Relaxed structures: CaFCl

Biaxial strain was applied to CaFCl in the (001) plane. Positive strain is tensile. The atoms and the rest of the lattice relaxed, so that the only stress is the imposed one.

CaFCl (P4/nmm), relaxed in PBEsol (VASP):
{"group": "P4/nmm", "origin": 2, "cell": {"a": 3.851, "c": 6.752}, "sites": [["Ca", "2c", 0.25, 0.25, 0.8038], ["Cl", "2c", 0.25, 0.25, 0.3572], ["F", "2a", 0.25, 0.75, 0]]}

CaFCl (P4/nmm), relaxed in optB88-vdW (SIESTA):
{"group": "P4/nmm", "origin": 2, "cell": {"a": 3.891, "c": 6.76}, "sites": [["Ca", "2c", 0.25, 0.25, 0.8036], ["Cl", "2c", 0.25, 0.25, 0.3578], ["F", "2a", 0.25, 0.75, 0]]}

CaFCl (P4/nmm), -3% biaxial strain in the (001) plane, relaxed in PBEsol (VASP):
{"group": "P4/nmm", "origin": 2, "cell": {"a": 3.736, "c": 7.084}, "sites": [["Ca", "2c", 0.25, 0.25, 0.8074], ["Cl", "2c", 0.25, 0.25, 0.3532], ["F", "2a", 0.25, 0.75, 0]]}

CaFCl (P4/nmm), -3% biaxial strain in the (001) plane, relaxed in r2SCAN (VASP):
{"group": "P4/nmm", "origin": 2, "cell": {"a": 3.761, "c": 7.228}, "sites": [["Ca", "2c", 0.25, 0.25, 0.8101], ["Cl", "2c", 0.25, 0.25, 0.349], ["F", "2a", 0.25, 0.75, 0]]}

CaFCl (P4/nmm), -3% biaxial strain in the (001) plane, relaxed in optB88-vdW (SIESTA):
{"group": "P4/nmm", "origin": 2, "cell": {"a": 3.775, "c": 7.024}, "sites": [["Ca", "2c", 0.25, 0.25, 0.8052], ["Cl", "2c", 0.25, 0.25, 0.3566], ["F", "2a", 0.25, 0.75, 0]]}

CaFCl (P4/nmm), -1.5% biaxial strain in the (001) plane, relaxed in PBEsol (VASP):
{"group": "P4/nmm", "origin": 2, "cell": {"a": 3.794, "c": 6.897}, "sites": [["Ca", "2c", 0.25, 0.25, 0.8049], ["Cl", "2c", 0.25, 0.25, 0.3558], ["F", "2a", 0.25, 0.75, 0]]}

CaFCl (P4/nmm), -1.5% biaxial strain in the (001) plane, relaxed in r2SCAN (VASP):
{"group": "P4/nmm", "origin": 2, "cell": {"a": 3.82, "c": 7.009}, "sites": [["Ca", "2c", 0.25, 0.25, 0.8068], ["Cl", "2c", 0.25, 0.25, 0.3526], ["F", "2a", 0.25, 0.75, 0]]}

CaFCl (P4/nmm), -1.5% biaxial strain in the (001) plane, relaxed in optB88-vdW (SIESTA):
{"group": "P4/nmm", "origin": 2, "cell": {"a": 3.833, "c": 6.882}, "sites": [["Ca", "2c", 0.25, 0.25, 0.804], ["Cl", "2c", 0.25, 0.25, 0.3575], ["F", "2a", 0.25, 0.75, 0]]}

CaFCl (P4/nmm), +1.5% biaxial strain in the (001) plane, relaxed in PBEsol (VASP):
{"group": "P4/nmm", "origin": 2, "cell": {"a": 3.909, "c": 6.628}, "sites": [["Ca", "2c", 0.25, 0.25, 0.8036], ["Cl", "2c", 0.25, 0.25, 0.3578], ["F", "2a", 0.25, 0.75, 0]]}

CaFCl (P4/nmm), +1.5% biaxial strain in the (001) plane, relaxed in r2SCAN (VASP):
{"group": "P4/nmm", "origin": 2, "cell": {"a": 3.936, "c": 6.712}, "sites": [["Ca", "2c", 0.25, 0.25, 0.8047], ["Cl", "2c", 0.25, 0.25, 0.3555], ["F", "2a", 0.25, 0.75, 0]]}

CaFCl (P4/nmm), +1.5% biaxial strain in the (001) plane, relaxed in optB88-vdW (SIESTA):
{"group": "P4/nmm", "origin": 2, "cell": {"a": 3.95, "c": 6.645}, "sites": [["Ca", "2c", 0.25, 0.25, 0.8038], ["Cl", "2c", 0.25, 0.25, 0.358], ["F", "2a", 0.25, 0.75, 0]]}

CaFCl (P4/nmm), +3% biaxial strain in the (001) plane, relaxed in PBEsol (VASP):
{"group": "P4/nmm", "origin": 2, "cell": {"a": 3.967, "c": 6.515}, "sites": [["Ca", "2c", 0.25, 0.25, 0.8041], ["Cl", "2c", 0.25, 0.25, 0.3582], ["F", "2a", 0.25, 0.75, 0]]}

CaFCl (P4/nmm), +3% biaxial strain in the (001) plane, relaxed in r2SCAN (VASP):
{"group": "P4/nmm", "origin": 2, "cell": {"a": 3.994, "c": 6.593}, "sites": [["Ca", "2c", 0.25, 0.25, 0.805], ["Cl", "2c", 0.25, 0.25, 0.3561], ["F", "2a", 0.25, 0.75, 0]]}

CaFCl (P4/nmm), +3% biaxial strain in the (001) plane, relaxed in optB88-vdW (SIESTA):
{"group": "P4/nmm", "origin": 2, "cell": {"a": 4.008, "c": 6.535}, "sites": [["Ca", "2c", 0.25, 0.25, 0.8046], ["Cl", "2c", 0.25, 0.25, 0.3579], ["F", "2a", 0.25, 0.75, 0]]}

CaFCl (P4/nmm), +3% biaxial strain in the (001) plane, other dimensions held, relaxed in PBEsol (VASP):
{"group": "P4/nmm", "origin": 2, "cell": {"a": 3.967, "c": 6.752}, "sites": [["Ca", "2c", 0.25, 0.25, 0.807], ["Cl", "2c", 0.25, 0.25, 0.3556], ["F", "2a", 0.25, 0.75, 0]]}

CaFCl (P4/nmm), +3% biaxial strain in the (001) plane, other dimensions held, relaxed in r2SCAN (VASP):
{"group": "P4/nmm", "origin": 2, "cell": {"a": 3.994, "c": 6.846}, "sites": [["Ca", "2c", 0.25, 0.25, 0.8086], ["Cl", "2c", 0.25, 0.25, 0.3525], ["F", "2a", 0.25, 0.75, 0]]}

CaFCl (P4/nmm), +3% biaxial strain in the (001) plane, other dimensions held, relaxed in optB88-vdW (SIESTA):
{"group": "P4/nmm", "origin": 2, "cell": {"a": 4.008, "c": 6.761}, "sites": [["Ca", "2c", 0.25, 0.25, 0.8068], ["Cl", "2c", 0.25, 0.25, 0.3563], ["F", "2a", 0.25, 0.75, 0]]}
